Relaxed structures: Cs2Li3GaO4

In Cs2Li3GaO4, one O atom in 16 was replaced by N, Cl or Se. All runs used one cell of 40 atoms, in which the atoms and the lattice relaxed.

Cs2Li3GaO4 (Ibam), relaxed in HSE06:
{"group": "Ibam", "cell": {"a": 5.022, "b": 9.985, "c": 11.904}, "sites": [["Cs", "8j", 0.2397, 0.1274, 0], ["Ga", "4b", 0, 0.5, 0.25], ["Li", "4a", 0, 0, 0.25], ["Li", "8g", 0, 0.2403, 0.25], ["O", "16k", 0.2324, 0.3825, 0.1767]]}

Cs2Li3GaO4 (started in Ibam), relaxed in r2SCAN+D3(BJ):
{"group": "C2/c", "cell": {"a": 12.764, "b": 9.931, "c": 4.993, "beta": 113.02}, "sites": [["Cs", "8f", 0.25, 0.1222, 0.2614], ["Ga", "4e", 0, 0.25, 0.75], ["Li", "4e", 0, 0.0097, 0.25], ["Li", "4e", 0, 0.25, 0.25], ["Li", "4e", 0, 0.4902, 0.25], ["O", "8f", 0.0742, 0.1319, 0.5905], ["O", "8f", 0.0742, 0.3681, 0.0578]]}

N substituting for O in Cs2Li3GaO4 (Ibam), 1 in 16, spin-polarized, relaxed in HSE06:
40
Lattice="2.5114 -5.0203 -5.9671 -2.5123 -4.9967 5.9464 -10.0775 -0.0009 -0.0131" pbc="T T T"
N -3.865 -6.206 -3.97
O -6.233 -3.8 -3.851
O 1.172 -6.189 -3.85
O -1.172 -3.843 -3.836
Li -7.568 -7.423 -3.012
Li -2.451 -7.443 -3.017
Li -7.554 -5.01 -2.999
Ga -5.04 -4.985 -3.04
Ga 0.006 -5.018 -2.974
Li -7.571 -2.601 -2.984
Li -2.536 -2.596 -2.983
Li -2.494 -4.991 -2.928
O -6.175 -6.203 -2.16
O -1.15 -6.194 -2.085
O -8.907 -3.843 -2.117
O -3.887 -3.818 -2.109
Cs -6.348 -3.739 -0.052
Cs -6.251 -8.745 -0.043
Cs -1.208 -8.738 -0.01
Cs -8.769 -6.284 -0.003
Cs -3.737 -6.287 -0.043
Cs -1.321 -3.743 0.007
Cs -8.898 -1.296 -0.03
Cs -3.819 -1.281 -0.006
O -6.208 -6.171 2.084
O -1.175 -6.181 2.115
O -8.925 -3.84 2.084
O -3.841 -3.833 2.105
Li -7.559 -5.012 2.946
Li -7.618 -2.653 2.933
Li -7.564 -7.4 2.972
Li -2.527 -7.414 2.969
Ga -10.084 -5.008 2.969
Ga -5.038 -4.996 2.952
Li -2.522 -5.008 2.977
Li -2.491 -2.596 2.991
O -8.905 -6.168 3.838
O -3.884 -6.174 3.836
O -11.241 -3.826 3.842
O -6.212 -3.802 3.798

N substituting for O in Cs2Li3GaO4 (Ibam), 1 in 16, spin-polarized, relaxed in PBEsol:
40
Lattice="2.4975 -5.0014 -5.864 -2.4985 -4.974 5.8403 -10.0312 -0.001 -0.0168" pbc="T T T"
N -3.846 -6.192 -3.914
O 1.174 -6.173 -3.807
O -6.212 -3.775 -3.81
O -1.175 -3.819 -3.791
Li -7.534 -7.396 -2.968
Li -2.443 -7.407 -2.967
Li -7.517 -4.989 -2.955
Ga -5.007 -4.965 -3.003
Li -2.488 -4.973 -2.877
Ga 0.005 -4.998 -2.923
Li -7.538 -2.592 -2.934
Li -2.526 -2.587 -2.932
O -6.151 -6.187 -2.11
O -8.859 -3.82 -2.063
O -1.151 -6.179 -2.027
O -3.864 -3.791 -2.045
Cs -6.319 -3.72 -0.054
Cs -6.223 -8.714 -0.046
Cs -1.201 -8.7 -0.013
Cs -8.727 -6.261 -0.007
Cs -3.723 -6.264 -0.045
Cs -1.319 -3.73 0.007
Cs -8.86 -1.295 -0.033
Cs -3.805 -1.279 -0.004
O -6.186 -6.152 2.02
O -8.878 -3.816 2.017
O -3.813 -3.805 2.043
O -1.177 -6.164 2.055
Li -7.527 -7.368 2.916
Li -2.514 -7.383 2.916
Ga -10.037 -4.986 2.912
Li -7.524 -4.989 2.886
Ga -5.013 -4.974 2.894
Li -2.509 -4.985 2.925
Li -7.579 -2.638 2.872
Li -2.478 -2.584 2.938
O -6.191 -3.774 3.748
O -3.859 -6.154 3.789
O -8.854 -6.149 3.788
O -11.196 -3.8 3.792

N substituting for O in Cs2Li3GaO4 (Ibam), 1 in 16, spin-polarized, relaxed in r2SCAN:
40
Lattice="2.5107 -5.0228 -5.9377 -2.5111 -4.9982 5.9164 -10.0766 -0.0004 -0.0142" pbc="T T T"
N -3.864 -6.214 -3.942
O 1.175 -6.195 -3.833
O -6.235 -3.798 -3.834
O -1.176 -3.843 -3.821
Li -7.565 -7.428 -2.999
Li -2.457 -7.446 -3.002
Li -7.551 -5.011 -2.986
Ga -5.035 -4.986 -3.03
Ga 0.005 -5.02 -2.96
Li -7.57 -2.601 -2.97
Li -2.536 -2.597 -2.968
Li -2.496 -4.994 -2.914
O -6.176 -6.208 -2.15
O -1.152 -6.199 -2.072
O -8.904 -3.841 -2.106
O -3.884 -3.813 -2.094
Cs -6.347 -3.741 -0.053
Cs -6.248 -8.748 -0.042
Cs -1.207 -8.741 -0.011
Cs -8.766 -6.287 -0.006
Cs -3.736 -6.29 -0.046
Cs -1.322 -3.742 0.005
Cs -8.897 -1.296 -0.03
Cs -3.822 -1.28 -0.004
O -6.21 -6.176 2.071
O -1.176 -6.186 2.101
O -8.92 -3.84 2.069
O -3.839 -3.83 2.09
Li -7.559 -5.014 2.931
Ga -5.036 -4.999 2.935
Li -7.611 -2.65 2.916
Li -7.563 -7.405 2.958
Li -2.526 -7.417 2.953
Ga -10.083 -5.009 2.952
Li -2.521 -5.009 2.961
Li -2.492 -2.596 2.975
O -8.902 -6.172 3.822
O -3.879 -6.179 3.817
O -11.242 -3.824 3.823
O -6.214 -3.802 3.784

N substituting for O in Cs2Li3GaO4 (Ibam), 1 in 16, spin-polarized, relaxed in r2SCAN+D3(BJ):
40
Lattice="2.4962 -4.9937 -5.8932 -2.4964 -4.9643 5.8679 -10.0187 -0.0002 -0.0143" pbc="T T T"
N -3.837 -6.176 -3.924
O 1.171 -6.161 -3.815
O -6.201 -3.773 -3.817
O -1.172 -3.814 -3.798
Li -7.524 -7.381 -2.98
Li -2.433 -7.395 -2.979
Li -7.509 -4.982 -2.967
Ga -5.006 -4.958 -3.007
Li -2.482 -4.961 -2.886
Ga 0.005 -4.99 -2.94
Li -7.527 -2.588 -2.948
Li -2.521 -2.582 -2.946
O -6.147 -6.174 -2.125
O -8.849 -3.815 -2.085
O -3.859 -3.787 -2.068
O -1.147 -6.166 -2.05
Cs -6.314 -3.715 -0.055
Cs -6.214 -8.697 -0.046
Cs -1.197 -8.681 -0.015
Cs -8.711 -6.251 -0.007
Cs -3.717 -6.258 -0.038
Cs -1.319 -3.725 0.007
Cs -8.855 -1.294 -0.035
Cs -3.797 -1.277 -0.009
O -6.176 -6.139 2.043
O -8.867 -3.809 2.04
O -1.174 -6.15 2.075
O -3.809 -3.8 2.064
Li -7.518 -7.352 2.929
Li -2.511 -7.368 2.928
Ga -10.024 -4.976 2.926
Li -7.514 -4.978 2.902
Ga -5.007 -4.963 2.909
Li -2.506 -4.976 2.938
Li -7.573 -2.631 2.892
Li -2.475 -2.58 2.951
O -8.844 -6.136 3.793
O -3.854 -6.141 3.794
O -11.181 -3.795 3.799
O -6.181 -3.768 3.756

Se substituting for O in Cs2Li3GaO4 (Ibam), 1 in 16, relaxed in HSE06:
40
Lattice="2.6066 -5.0249 -6.1988 -2.6241 -5.1094 6.2616 -10.2012 -0.0183 0.1129" pbc="T T T"
Se -3.797 -6.309 -4.408
O 1.149 -6.223 -3.908
O -6.382 -3.809 -3.843
O -1.147 -3.835 -3.807
Li -2.498 -2.568 -3.112
Li -7.628 -7.471 -2.982
Li -7.693 -5.056 -3.007
Ga 0.009 -5.064 -2.978
Ga -5.194 -4.963 -3.014
Li -7.651 -2.597 -2.959
Li -2.456 -4.921 -2.881
Li -2.329 -7.587 -2.842
O -6.258 -6.232 -2.157
O -8.999 -3.878 -2.052
O -3.962 -3.868 -2.144
O -1.126 -6.199 -2.013
Cs -3.842 -1.703 -0.204
Cs -5.936 -8.705 -0.079
Cs -9.039 -0.908 -0.144
Cs -6.848 -4.054 0.011
Cs -3.681 -5.919 0.143
Cs -0.893 -3.714 0.094
Cs -9.062 -6.842 0.179
Cs -1.724 -8.937 0.288
O -6.29 -6.279 2.339
O -1.244 -6.262 2.298
O -9.053 -3.942 2.34
O -3.912 -3.927 2.4
Li -2.525 -2.67 3.131
Li -7.742 -7.514 3.199
Li -2.619 -7.527 3.234
Ga -10.216 -5.107 3.217
Li -7.666 -5.136 3.179
Ga -5.126 -5.099 3.222
Li -2.574 -5.072 3.182
Li -7.782 -2.755 3.225
O -9.036 -6.276 4.049
O -3.951 -6.277 4.09
O -6.298 -3.951 4.136
O -11.353 -3.892 4.094

Se substituting for O in Cs2Li3GaO4 (Ibam), 1 in 16, relaxed in PBEsol:
40
Lattice="2.5985 -5.0524 -6.0369 -2.5836 -5.0426 6.0346 -10.1502 0.0149 0.0912" pbc="T T T"
Se -3.762 -6.304 -4.31
O 1.185 -6.229 -3.864
O -6.324 -3.771 -3.78
O -1.129 -3.832 -3.787
Li -7.586 -7.442 -2.977
Ga 0.032 -5.052 -2.952
Ga -5.132 -4.94 -2.957
Li -2.515 -2.587 -3.017
Li -7.621 -5.031 -2.935
Li -7.6 -2.584 -2.909
Li -2.304 -7.582 -2.809
Li -2.424 -4.925 -2.818
O -6.22 -6.211 -2.092
O -3.902 -3.834 -2.06
O -1.099 -6.213 -1.982
O -8.93 -3.85 -2.002
Cs -9.031 -1.299 -0.152
Cs -6.258 -8.662 -0.14
Cs -6.409 -3.923 -0.078
Cs -3.74 -1.312 -0.149
Cs -1.237 -8.845 0.142
Cs -8.908 -6.351 0.139
Cs -3.699 -6.302 0.088
Cs -1.29 -3.786 0.102
O -6.271 -6.216 2.17
O -1.231 -6.231 2.151
O -3.866 -3.87 2.23
O -9.025 -3.849 2.21
Li -2.579 -7.487 3.049
Li -7.627 -5.049 3.037
Ga -5.088 -5.04 3.049
Li -7.662 -7.424 3.057
Ga -10.178 -5.033 3.091
Li -2.561 -5.041 3.053
Li -7.735 -2.703 3.131
Li -2.505 -2.62 3.056
O -8.978 -6.209 3.91
O -3.914 -6.239 3.912
O -6.252 -3.886 3.989
O -11.331 -3.839 3.982

Se substituting for O in Cs2Li3GaO4 (Ibam), 1 in 16, relaxed in r2SCAN:
40
Lattice="2.6038 -5.0348 -6.1559 -2.6134 -5.097 6.2033 -10.1951 -0.0102 0.1036" pbc="T T T"
Se -3.79 -6.31 -4.362
O 1.157 -6.231 -3.901
O -6.374 -3.804 -3.829
O -1.148 -3.838 -3.799
Li -2.507 -2.576 -3.091
Li -7.623 -7.468 -2.985
Li -7.681 -5.055 -2.995
Ga 0.013 -5.066 -2.973
Ga -5.185 -4.959 -2.996
Li -2.451 -4.923 -2.859
Li -7.644 -2.597 -2.947
Li -2.326 -7.592 -2.828
O -6.26 -6.23 -2.141
O -3.954 -3.856 -2.123
O -1.119 -6.209 -2.004
O -8.99 -3.873 -2.049
Cs -3.824 -1.622 -0.194
Cs -6.006 -8.698 -0.095
Cs -9.042 -0.997 -0.148
Cs -6.759 -4.025 -0.01
Cs -3.685 -6.007 0.128
Cs -0.982 -3.732 0.092
Cs -9.028 -6.739 0.164
Cs -1.614 -8.921 0.251
O -6.289 -6.27 2.293
O -1.24 -6.259 2.262
O -9.045 -3.922 2.307
O -3.902 -3.915 2.356
Li -7.659 -5.12 3.14
Li -2.57 -5.066 3.147
Li -2.522 -2.661 3.107
Li -7.726 -7.498 3.16
Li -2.609 -7.521 3.185
Ga -10.209 -5.092 3.18
Ga -5.119 -5.089 3.175
Li -7.773 -2.744 3.205
O -9.024 -6.266 4.009
O -3.941 -6.272 4.038
O -11.352 -3.879 4.056
O -6.291 -3.942 4.095

Se substituting for O in Cs2Li3GaO4 (Ibam), 1 in 16, relaxed in r2SCAN+D3(BJ):
40
Lattice="2.5847 -5.0344 -6.0926 -2.5753 -5.0427 6.1036 -10.1297 0.0092 0.0828" pbc="T T T"
Se -3.761 -6.295 -4.328
O 1.169 -6.218 -3.897
O -6.323 -3.777 -3.818
O -1.144 -3.832 -3.798
Li -2.504 -2.58 -3.057
Li -7.566 -7.433 -2.996
Ga 0.019 -5.057 -2.981
Li -7.626 -5.024 -2.994
Ga -5.14 -4.932 -2.983
Li -7.608 -2.579 -2.948
Li -2.305 -7.563 -2.824
Li -2.429 -4.915 -2.838
O -6.224 -6.194 -2.126
O -8.929 -3.85 -2.063
O -3.914 -3.829 -2.104
O -1.103 -6.2 -2.005
Cs -3.729 -1.571 -0.158
Cs -5.952 -8.674 -0.117
Cs -6.683 -3.907 -0.096
Cs -9.043 -0.989 -0.109
Cs -8.863 -6.641 0.112
Cs -3.716 -5.977 0.102
Cs -0.99 -3.775 0.069
Cs -1.542 -8.771 0.17
O -6.248 -6.217 2.212
O -1.221 -6.217 2.199
O -8.977 -3.867 2.249
O -3.864 -3.87 2.288
Li -2.575 -7.469 3.105
Li -7.651 -7.426 3.09
Li -7.605 -5.065 3.067
Ga -10.137 -5.039 3.121
Ga -5.081 -5.045 3.1
Li -2.547 -5.032 3.086
Li -2.493 -2.636 3.063
Li -7.713 -2.711 3.165
O -8.957 -6.216 3.945
O -3.905 -6.233 3.952
O -6.242 -3.903 4.031
O -11.284 -3.83 3.99
